Relaxed structures: Sn2Si3Ge5

The amount of Ga in Sn2Si3Ge5 was varied, by putting it in place of one Sn atom (site 2 of 2) in cells of 30 and 20 atoms. In each cell the atoms and the lattice relaxed.

Ga substituting for Sn (site 2 of 2) in Sn2Si3Ge5 (R3m), 16.7% Ga, relaxed in r2SCAN (VASP):
30
Lattice="-6.0592 -3.4983 -0.005 0.0019 -6.9998 -0.0025 2.0298 1.1719 16.7293" pbc="T T T"
Ge -3.909 -7.066 2.335
Ge -2.013 -3.354 2.338
Ge -0.116 -0.067 2.341
Sn -4.037 -4.665 3.265
Sn 0.002 -4.665 3.268
Ga -2.021 -1.167 3.333
Ge -2.015 -1.164 5.804
Ge -4.034 -4.663 5.912
Ge 0.006 -4.663 5.914
Si -2.015 -5.853 6.642
Si -4.019 -2.32 6.642
Si -0.015 -2.32 6.645
Ge -2.007 -5.832 9.026
Ge -4.027 -2.325 9.025
Ge 0.007 -2.323 9.028
Sn -4.033 -6.993 10.107
Sn -2.011 -3.498 10.11
Sn 0.011 0.006 10.121
Ge -4.032 -6.994 12.75
Ge -2.012 -3.497 12.752
Ge 0.008 0.005 12.767
Si -4.029 -4.665 13.512
Si 0.007 -4.659 13.515
Si -2.019 -1.165 13.513
Ge -4.028 -4.664 15.915
Ge 0.008 -4.658 15.918
Ge -2.016 -1.164 15.916
Si -2.006 -5.833 16.687
Si 0.007 -2.322 16.689
Si 2.019 1.166 16.691

Ga substituting for Sn (site 2 of 2) in Sn2Si3Ge5 (R3m), 16.7% Ga, relaxed in PBEsol (GPAW):
30
Lattice="-6.0644 -3.5013 -0.0056 0.001 -7.0042 -0.0028 2.0328 1.1737 16.7229" pbc="T T T"
Ge -3.915 -7.067 2.337
Ge -2.012 -3.36 2.339
Ge -0.11 -0.064 2.344
Sn -4.037 -4.666 3.262
Sn 0.006 -4.666 3.265
Ga -2.018 -1.165 3.341
Ge -2.018 -1.165 5.813
Ge -4.038 -4.667 5.904
Ge 0.005 -4.666 5.907
Si -2.017 -5.855 6.638
Si -4.024 -2.323 6.637
Si -0.014 -2.322 6.64
Ge -2.008 -5.834 9.029
Ge -4.032 -2.328 9.028
Ge 0.009 -2.325 9.031
Sn -4.034 -6.998 10.106
Sn -2.012 -3.498 10.109
Sn 0.011 0.006 10.121
Ge -4.036 -6.999 12.743
Ge -2.014 -3.498 12.746
Ge 0.008 0.005 12.761
Si -4.033 -4.668 13.5
Si 0.006 -4.662 13.502
Si -2.02 -1.166 13.501
Ge -4.034 -4.666 15.907
Ge 0.007 -4.663 15.909
Ge -2.017 -1.165 15.909
Si -2.011 -5.836 16.674
Si 0.006 -2.326 16.677
Si 2.023 1.168 16.679

Ga substituting for Sn (site 2 of 2) in Sn2Si3Ge5 (R3m), 25% Ga, relaxed in r2SCAN (VASP) (doubtful: two programs disagree under PBEsol):
20
Lattice="2.0096 -3.4808 0 6.0537 3.4951 0.0082 -1.9969 1.1676 16.7224" pbc="T T T"
Ge -0.114 -0.066 2.343
Ge 4.155 0.079 2.375
Sn 2.05 -1.137 3.28
Ga 4.014 2.318 3.334
Ge 4.049 2.338 5.804
Ge 2.016 -1.157 5.92
Si 2.049 1.183 6.641
Si 6.037 1.165 6.631
Ge 2.029 1.172 9.025
Ge 6.053 1.174 9.019
Sn 0.01 0.006 10.101
Sn 4.042 0.013 10.117
Ge 0.012 0.007 12.75
Ge 4.038 0.011 12.758
Si 2.023 -1.152 13.526
Si 4.048 2.337 13.507
Ge 2.03 -1.148 15.941
Ge 4.047 2.337 15.909
Si 2.041 1.179 16.716
Si 6.058 1.177 16.693

Ga substituting for Sn (site 2 of 2) in Sn2Si3Ge5 (R3m), 25% Ga, relaxed in PBEsol (GPAW) (doubtful: two programs disagree under PBEsol):
20
Lattice="2.0109 -3.483 0 6.0543 3.4955 0.0077 -1.9986 1.1681 16.7339" pbc="T T T"
Ge -0.113 -0.065 2.353
Ge 4.155 0.077 2.37
Sn 2.055 -1.135 3.281
Ga 4.009 2.314 3.346
Ge 4.05 2.338 5.817
Ge 2.018 -1.157 5.919
Si 2.049 1.183 6.645
Si 6.04 1.165 6.637
Ge 2.03 1.172 9.037
Ge 6.058 1.175 9.031
Sn 0.011 0.006 10.114
Sn 4.045 0.013 10.126
Ge 0.013 0.007 12.754
Ge 4.04 0.01 12.761
Si 2.024 -1.154 13.529
Si 4.049 2.338 13.513
Ge 2.025 -1.153 15.946
Ge 4.043 2.334 15.92
Si 2.035 1.175 16.717
Si 6.055 1.174 16.704
